Relaxed structures: BaCdCu2Zn

In BaCdCu2Zn, a fraction x of the Zn atoms was replaced by Hg. Every composition used one cell of 10 atoms with 2 of these sites, and the atoms and the lattice relaxed.

BaCdCu2Zn (F222), relaxed in PBEsol (our DFT code):
{"group": "F222", "cell": {"a": 6.139, "b": 6.164, "c": 11.011}, "sites": [["Ba", "4a", 0, 0, 0], ["Cd", "4d", 0.25, 0.25, 0.75], ["Cu", "8g", 0, 0, 0.3864], ["Zn", "4c", 0.25, 0.25, 0.25]]}

BaCdCu2Zn (F222), relaxed in BEEF-vdW (VASP):
{"group": "F222", "cell": {"a": 6.369, "b": 6.374, "c": 11.504}, "sites": [["Ba", "4a", 0, 0, 0], ["Cd", "4c", 0.25, 0.25, 0.25], ["Cu", "8g", 0, 0, 0.3888], ["Zn", "4d", 0.25, 0.25, 0.75]]}

BaCdCu2Zn (F222), relaxed in r2SCAN (our DFT code):
{"group": "F222", "cell": {"a": 6.311, "b": 6.312, "c": 10.899}, "sites": [["Ba", "4a", 0, 0, 0], ["Cd", "4c", 0.25, 0.25, 0.25], ["Cu", "8g", 0, 0, 0.3838], ["Zn", "4d", 0.25, 0.25, 0.75]]}

BaCdCu2Zn (F222), relaxed in HSE06 (our DFT code):
{"group": "F222", "cell": {"a": 6.233, "b": 6.383, "c": 11.426}, "sites": [["Ba", "4a", 0, 0, 0], ["Cd", "4d", 0.25, 0.25, 0.75], ["Cu", "8g", 0, 0, 0.3858], ["Zn", "4c", 0.25, 0.25, 0.25]]}

Ba2Cd2Cu4ZnHg (C222), relaxed in BEEF-vdW (VASP):
{"group": "C222", "cell": {"a": 6.493, "b": 11.507, "c": 6.478}, "sites": [["Ba", "4k", 0.25, 0.25, 0.7529], ["Cd", "2a", 0, 0, 0], ["Cd", "2c", 0, 0.5, 0.5], ["Cu", "8l", 0.2362, 0.1408, 0.2661], ["Hg", "2b", 0, 0.5, 0], ["Zn", "2d", 0, 0, 0.5]]}

Ba2Cd2Cu4ZnHg (C222), relaxed in r2SCAN (our DFT code):
{"group": "C222", "cell": {"a": 6.4, "b": 10.94, "c": 6.407}, "sites": [["Ba", "4k", 0.25, 0.25, 0.7483], ["Cd", "2a", 0, 0, 0], ["Cd", "2c", 0, 0.5, 0.5], ["Cu", "8l", 0.2379, 0.3638, 0.2354], ["Hg", "2d", 0, 0, 0.5], ["Zn", "2b", 0, 0.5, 0]]}

Ba2Cd2Cu4ZnHg (C222), relaxed in HSE06 (our DFT code):
{"group": "C222", "cell": {"a": 6.407, "b": 11.284, "c": 6.481}, "sites": [["Ba", "4k", 0.25, 0.25, 0.7513], ["Cd", "2a", 0, 0, 0], ["Cd", "2c", 0, 0.5, 0.5], ["Cu", "8l", 0.2402, 0.1368, 0.2621], ["Hg", "2b", 0, 0.5, 0], ["Zn", "2d", 0, 0, 0.5]]}

BaCdCu2Hg (F222), relaxed in PBEsol (our DFT code) (doubtful):
{"group": "F222", "cell": {"a": 6.274, "b": 6.292, "c": 11.241}, "sites": [["Ba", "4a", 0, 0, 0], ["Cd", "4d", 0.25, 0.25, 0.75], ["Cu", "8g", 0, 0, 0.3914], ["Hg", "4c", 0.25, 0.25, 0.25]]}

BaCdCu2Hg (F222), relaxed in BEEF-vdW (VASP):
{"group": "F222", "cell": {"a": 6.533, "b": 6.551, "c": 11.713}, "sites": [["Ba", "4a", 0, 0, 0], ["Cd", "4c", 0.25, 0.25, 0.25], ["Cu", "8g", 0, 0, 0.3942], ["Hg", "4d", 0.25, 0.25, 0.75]]}

BaCdCu2Hg (F222), relaxed in r2SCAN (our DFT code):
{"group": "F222", "cell": {"a": 6.424, "b": 6.444, "c": 11.186}, "sites": [["Ba", "4a", 0, 0, 0], ["Cd", "4d", 0.25, 0.25, 0.75], ["Cu", "8g", 0, 0, 0.3901], ["Hg", "4c", 0.25, 0.25, 0.25]]}
